Relaxed structures: CdZnO2

The crystal structure of CdZnO2 was changed from R3m to R-3m or P3m1. The composition was held, and the atoms and the lattice relaxed within each structure's symmetry.

CdZnO2 (R3m), relaxed in PBEsol:
{"group": "R3m", "cell": {"a": 3.355, "c": 16.964}, "sites": [["Cd", "3a", 0, 0, 0.9967], ["O", "3a", 0, 0, 0.3857], ["O", "3a", 0, 0, 0.868], ["Zn", "3a", 0, 0, 0.4997]]}

CdZnO2 (R-3m), relaxed in PBEsol:
{"group": "R-3m", "cell": {"a": 3.151, "c": 15.678}, "sites": [["Cd", "3a", 0, 0, 0], ["O", "6c", 0, 0, 0.2406], ["Zn", "3b", 0, 0, 0.5]]}

CdZnO2 (P3m1), relaxed in PBEsol:
{"group": "P3m1", "cell": {"a": 3.37, "c": 5.614}, "sites": [["Cd", "1b", "1/3", "2/3", 0.5136], ["O", "1b", "1/3", "2/3", 0.9034], ["O", "1c", "2/3", "1/3", 0.3499], ["Zn", "1c", "2/3", "1/3", 0.0052]]}

CdZnO2 (P3m1), relaxed in r2SCAN:
{"group": "P3m1", "cell": {"a": 3.38, "c": 5.623}, "sites": [["Cd", "1b", "1/3", "2/3", 0.5128], ["O", "1b", "1/3", "2/3", 0.9038], ["O", "1c", "2/3", "1/3", 0.3498], ["Zn", "1c", "2/3", "1/3", 0.0056]]}
